Relaxed structures: W3MoSi8

One point defect at a time was put into W3MoSi8: Si vacancy (site 3 of 4); W vacancy (site 1 of 2); Mo-on-W antisite (site 2 of 2). The perfect cell has 48 atoms. Its lattice was held, and the atoms relaxed.

W3MoSi8 (P4/mmm), relaxed in r2SCAN+SOC:
{"group": "P4/mmm", "cell": {"a": 3.209, "c": 15.607}, "sites": [["Mo", "1a", 0, 0, 0], ["Si", "2g", 0, 0, 0.1673], ["Si", "2g", 0, 0, 0.3325], ["Si", "2h", 0.5, 0.5, 0.0822], ["Si", "2h", 0.5, 0.5, 0.4174], ["W", "1b", 0, 0, 0.5], ["W", "2h", 0.5, 0.5, 0.2501]]}

A neutral Si vacancy (site 3 of 4) in W3MoSi8 (P4/mmm), 48-atom cell, relaxed in r2SCAN:
{"group": "I4mm", "cell": {"a": 6.42, "c": 31.223}, "sites": [["Mo", "8c", 0.2496, 0.2496, 0.7498], ["Si", "2a", 0, 0, 0.0417], ["Si", "2a", 0, 0, 0.2088], ["Si", "2a", 0, 0, 0.2914], ["Si", "2a", 0, 0, 0.5371], ["Si", "2a", 0, 0, 0.7086], ["Si", "2a", 0, 0, 0.7913], ["Si", "2a", 0, 0, 0.9574], ["Si", "4b", 0, 0.5, 0.0414], ["Si", "4b", 0, 0.5, 0.2088], ["Si", "4b", 0, 0.5, 0.2912], ["Si", "4b", 0, 0.5, 0.4588], ["Si", "8c", 0.2395, 0.2395, 0.4176], ["Si", "8c", 0.2482, 0.2482, 0.5834], ["Si", "8c", 0.2486, 0.2486, 0.8338], ["Si", "8c", 0.2496, 0.2496, 0.1664], ["W", "2a", 0, 0, 0.1253], ["W", "2a", 0, 0, 0.3727], ["W", "2a", 0, 0, 0.6247], ["W", "2a", 0, 0, 0.8753], ["W", "4b", 0, 0.5, 0.1254], ["W", "4b", 0, 0.5, 0.3746], ["W", "8c", 0.2446, 0.2446, 0.0006]]}

A neutral Si vacancy (site 3 of 4) in W3MoSi8 (P4/mmm), 48-atom cell, relaxed in PBEsol:
{"group": "I4mm", "cell": {"a": 6.399, "c": 31.267}, "sites": [["Mo", "8c", 0.2496, 0.2496, 0.7498], ["Si", "2a", 0, 0, 0.0417], ["Si", "2a", 0, 0, 0.2088], ["Si", "2a", 0, 0, 0.2914], ["Si", "2a", 0, 0, 0.537], ["Si", "2a", 0, 0, 0.7086], ["Si", "2a", 0, 0, 0.7913], ["Si", "2a", 0, 0, 0.9572], ["Si", "4b", 0, 0.5, 0.0414], ["Si", "4b", 0, 0.5, 0.2088], ["Si", "4b", 0, 0.5, 0.2912], ["Si", "4b", 0, 0.5, 0.4587], ["Si", "8c", 0.2384, 0.2384, 0.4179], ["Si", "8c", 0.2481, 0.2481, 0.5833], ["Si", "8c", 0.2484, 0.2484, 0.8338], ["Si", "8c", 0.2496, 0.2496, 0.1665], ["W", "2a", 0, 0, 0.1252], ["W", "2a", 0, 0, 0.3727], ["W", "2a", 0, 0, 0.6247], ["W", "2a", 0, 0, 0.8753], ["W", "4b", 0, 0.5, 0.1254], ["W", "4b", 0, 0.5, 0.3746], ["W", "8c", 0.2449, 0.2449, 0.0006]]}

A neutral W vacancy (site 1 of 2) in W3MoSi8 (P4/mmm), 48-atom cell, relaxed in r2SCAN:
{"group": "I4mm", "cell": {"a": 6.42, "c": 31.223}, "sites": [["Mo", "8c", 0.2498, 0.2498, 0.25], ["Si", "2a", 0, 0, 0.0411], ["Si", "2a", 0, 0, 0.2093], ["Si", "2a", 0, 0, 0.2911], ["Si", "2a", 0, 0, 0.4585], ["Si", "2a", 0, 0, 0.541], ["Si", "2a", 0, 0, 0.7092], ["Si", "2a", 0, 0, 0.792], ["Si", "2a", 0, 0, 0.9577], ["Si", "4b", 0, 0.5, 0.0414], ["Si", "4b", 0, 0.5, 0.2089], ["Si", "4b", 0, 0.5, 0.2915], ["Si", "4b", 0, 0.5, 0.4583], ["Si", "8c", 0.2452, 0.2452, 0.4153], ["Si", "8c", 0.2461, 0.2461, 0.3345], ["Si", "8c", 0.2497, 0.2497, 0.0837], ["Si", "8c", 0.2498, 0.2498, 0.6665], ["W", "2a", 0, 0, 0.1253], ["W", "2a", 0, 0, 0.6247], ["W", "2a", 0, 0, 0.875], ["W", "4b", 0, 0.5, 0.125], ["W", "4b", 0, 0.5, 0.3751], ["W", "8c", 0.2497, 0.2497, 0.4999]]}

A neutral W vacancy (site 1 of 2) in W3MoSi8 (P4/mmm), 48-atom cell, relaxed in PBEsol:
{"group": "I4mm", "cell": {"a": 6.399, "c": 31.267}, "sites": [["Mo", "8c", 0.25, 0.25, 0.25], ["Si", "2a", 0, 0, 0.0412], ["Si", "2a", 0, 0, 0.2094], ["Si", "2a", 0, 0, 0.2913], ["Si", "2a", 0, 0, 0.4582], ["Si", "2a", 0, 0, 0.541], ["Si", "2a", 0, 0, 0.7092], ["Si", "2a", 0, 0, 0.7922], ["Si", "2a", 0, 0, 0.9575], ["Si", "4b", 0, 0.5, 0.0415], ["Si", "4b", 0, 0.5, 0.2089], ["Si", "4b", 0, 0.5, 0.2915], ["Si", "4b", 0, 0.5, 0.4582], ["Si", "8c", 0.2441, 0.2441, 0.4153], ["Si", "8c", 0.2448, 0.2448, 0.3344], ["Si", "8c", 0.2497, 0.2497, 0.0836], ["Si", "8c", 0.2497, 0.2497, 0.6667], ["W", "2a", 0, 0, 0.1253], ["W", "2a", 0, 0, 0.6247], ["W", "2a", 0, 0, 0.875], ["W", "4b", 0, 0.5, 0.125], ["W", "4b", 0, 0.5, 0.375], ["W", "8c", 0.2498, 0.2498, 0.5]]}

A neutral Mo-on-W antisite (site 2 of 2) in W3MoSi8 (P4/mmm), 48-atom cell, relaxed in r2SCAN:
{"group": "I4/mmm", "cell": {"a": 6.42, "c": 31.223}, "sites": [["Mo", "2a", 0, 0, 0], ["Mo", "4d", 0, 0.5, 0.25], ["Mo", "4e", 0, 0, 0.25], ["Si", "4e", 0, 0, 0.0837], ["Si", "4e", 0, 0, 0.1663], ["Si", "4e", 0, 0, 0.3337], ["Si", "4e", 0, 0, 0.4163], ["Si", "8g", 0, 0.5, 0.0838], ["Si", "8g", 0, 0.5, 0.1663], ["Si", "16m", 0.2498, 0.2498, 0.0412], ["Si", "16m", 0.25, 0.25, 0.2089], ["W", "2b", 0, 0, 0.5], ["W", "4c", 0, 0.5, 0], ["W", "16m", 0.25, 0.25, 0.125]]}

A neutral Mo-on-W antisite (site 2 of 2) in W3MoSi8 (P4/mmm), 48-atom cell, relaxed in PBEsol:
{"group": "I4/mmm", "cell": {"a": 6.399, "c": 31.267}, "sites": [["Mo", "2a", 0, 0, 0], ["Mo", "4d", 0, 0.5, 0.25], ["Mo", "4e", 0, 0, 0.25], ["Si", "4e", 0, 0, 0.0836], ["Si", "4e", 0, 0, 0.1665], ["Si", "4e", 0, 0, 0.3335], ["Si", "4e", 0, 0, 0.4164], ["Si", "8g", 0, 0.5, 0.0837], ["Si", "8g", 0, 0.5, 0.1665], ["Si", "16m", 0.2497, 0.2497, 0.0413], ["Si", "16m", 0.25, 0.25, 0.2089], ["W", "2b", 0, 0, 0.5], ["W", "4c", 0, 0.5, 0], ["W", "16m", 0.2499, 0.2499, 0.125]]}

A neutral Mo-on-W antisite (site 2 of 2) in W3MoSi8 (P4/mmm), 48-atom cell, relaxed in r2SCAN+SOC:
{"group": "I4/mmm", "cell": {"a": 6.419, "c": 31.215}, "sites": [["Mo", "2a", 0, 0, 0], ["Mo", "4d", 0, 0.5, 0.25], ["Mo", "4e", 0, 0, 0.25], ["Si", "4e", 0, 0, 0.0837], ["Si", "4e", 0, 0, 0.1663], ["Si", "4e", 0, 0, 0.3337], ["Si", "4e", 0, 0, 0.4163], ["Si", "8g", 0, 0.5, 0.0837], ["Si", "8g", 0, 0.5, 0.1663], ["Si", "16m", 0.2498, 0.2498, 0.0412], ["Si", "16m", 0.25, 0.25, 0.2089], ["W", "2b", 0, 0, 0.5], ["W", "4c", 0, 0.5, 0], ["W", "16m", 0.25, 0.25, 0.125]]}
